CsScCl4 (R-3m)

CsScCl4 was modelled from CsLuCl4 (R-3m; itself made from BaF2 by substitution) by replacing Lu by Sc.

VASP relaxed the cell in PBEsol, with PBE PAW potentials (Cl, Sc_sv, Cs_sv), a 450 eV cutoff, Gaussian smearing of 0.02 eV. A copy was also relaxed with the machine-learned potential SevenNet-l3i5.

Computing times, on virtual CPUs of a shared server
Method | k-points | One run
PBEsol (VASP) | 6×6×6 | 90 s on 1 CPU
SevenNet-l3i5 | n/a | under 1 s on 1 CPU
One run is the wall time to compute the 6-atom cell from scratch, at fixed geometry with those k-points, plus any analysis of its bands, orbitals and charges, which differs between methods.

A machine-learned potential finds that this structure, once disturbed, distorts and gains at least 153 meV per atom.

Trigonal, R-3m (No. 166, hexagonal axes), with a = 4.792 Å, c = 25.663 Å
Cl 6c (0, 0, 0.3496), 6c (0, 0, 0.0945)
Cs 3b (0, 0, 1/2)
Sc 3a (0, 0, 0)

Cs has 8 Cl at 3.33 to 3.86 Å; Sc has 8 Cl at 2.43 to 2.80 Å.

At 0 K, PBEsol finds almost no stiffness against one strain.

Property | Method and value
Band gap (eV) | PBEsol gives 2.77
Formation energy (eV/atom) | PBEsol gives −1.997, SevenNet-l3i5 gives −1.971
Volume per atom (Å³) | PBEsol gives 28.36, SevenNet-l3i5 gives 30.88

In PBEsol the gap is indirect; the valence edge is mainly Cl p; the conduction edge is mainly Sc d.